Relaxed structures: Mg2Rh2Si

Films of Mg2Rh2Si with (100) faces were cut to different thicknesses. Each has the bulk's composition, and bare surfaces. Indices refer to the conventional cell of the ordered crystal (P4/mbm). The in-plane lattice was held at the bulk's, and all atoms relaxed.

The (100) surface of Mg2Rh2Si (P4/mbm), 6.1 Å film, relaxed in r2SCAN:
10
Lattice="6.0855 0 0 0 4.3017 0 0 0 18.0342" pbc="T T F"
Mg 4.112 0 6.588
Rh 2.107 2.151 6.734
Si 0.035 2.151 7.497
Mg 1.89 0 8.331
Rh 4.027 2.151 8.351
Mg 4.932 0 9.704
Rh 0.985 2.151 9.683
Si 3.077 2.151 10.538
Rh 5.15 2.151 11.3
Mg 1.069 0 11.446

The (100) surface of Mg2Rh2Si (P4/mbm), 6.1 Å film, relaxed in PBEsol:
10
Lattice="6.0689 0 0 0 4.293 0 0 0 18.0342" pbc="T T F"
Mg 4.085 0 6.581
Rh 2.114 2.146 6.744
Si 0.031 2.146 7.484
Mg 1.895 0 8.346
Rh 4.014 2.146 8.368
Mg 4.929 0 9.688
Rh 0.979 2.146 9.666
Si 3.065 2.146 10.55
Rh 5.148 2.146 11.29
Mg 1.051 0 11.453

The (100) surface of Mg2Rh2Si (P4/mbm), 9.1 Å film, relaxed in r2SCAN:
15
Lattice="6.0855 0 0 0 4.3017 0 0 0 21.0686" pbc="T T F"
Mg 4.071 0 6.582
Rh 2.1 2.151 6.752
Si 0.017 2.151 7.467
Mg 1.916 0 8.362
Rh 4.039 2.151 8.383
Mg 5.033 0 9.58
Rh 0.926 2.151 9.64
Si 3.043 2.151 10.534
Rh 5.16 2.151 11.428
Mg 1.053 0 11.489
Mg 4.17 0 12.707
Rh 2.046 2.151 12.686
Si 6.068 2.151 13.602
Rh 3.985 2.151 14.316
Mg 2.014 0 14.486

The (100) surface of Mg2Rh2Si (P4/mbm), 9.1 Å film, relaxed in PBEsol:
15
Lattice="6.0689 0 0 0 4.293 0 0 0 21.0686" pbc="T T F"
Mg 4.052 0 6.579
Rh 2.112 2.146 6.772
Si 0.019 2.146 7.459
Mg 1.924 0 8.383
Rh 4.032 2.146 8.396
Mg 5.025 0 9.579
Rh 0.917 2.146 9.638
Si 3.034 2.146 10.534
Rh 5.152 2.146 11.431
Mg 1.044 0 11.49
Mg 4.145 0 12.686
Rh 2.037 2.146 12.673
Si 6.05 2.146 13.61
Rh 3.957 2.146 14.296
Mg 2.017 0 14.489

The (100) surface of Mg2Rh2Si (P4/mbm), 12.1 Å film, relaxed in r2SCAN:
20
Lattice="6.0855 0 0 0 4.3017 0 0 0 24.103" pbc="T T F"
Mg 4.077 0 6.566
Rh 2.111 2.151 6.748
Si 0.027 2.151 7.457
Mg 1.928 0 8.368
Rh 4.046 2.151 8.378
Mg 5.059 0 9.553
Rh 0.916 2.151 9.641
Si 3.046 2.151 10.507
Mg 1.024 0 11.506
Rh 5.15 2.151 11.461
Mg 4.067 0 12.597
Rh 2.107 2.151 12.642
Si 0.003 2.151 13.596
Mg 2.016 0 14.55
Rh 3.959 2.151 14.462
Mg 4.971 0 15.735
Rh 1.003 2.151 15.725
Si 3.07 2.151 16.646
Rh 5.154 2.151 17.355
Mg 1.034 0 17.537

The (100) surface of Mg2Rh2Si (P4/mbm), 12.1 Å film, relaxed in PBEsol:
20
Lattice="6.0689 0 0 0 4.293 0 0 0 24.103" pbc="T T F"
Mg 4.054 0 6.565
Rh 2.122 2.146 6.773
Si 0.027 2.146 7.45
Mg 1.933 0 8.392
Rh 4.038 2.146 8.393
Mg 5.047 0 9.559
Rh 0.904 2.146 9.642
Si 3.032 2.146 10.511
Mg 1.017 0 11.509
Rh 5.137 2.146 11.461
Mg 4.052 0 12.594
Rh 2.102 2.146 12.642
Si 6.067 2.146 13.592
Mg 2.013 0 14.545
Rh 3.938 2.146 14.461
Mg 4.967 0 15.711
Rh 1.003 2.146 15.71
Si 3.061 2.146 16.653
Rh 5.156 2.146 17.33
Mg 1.019 0 17.538
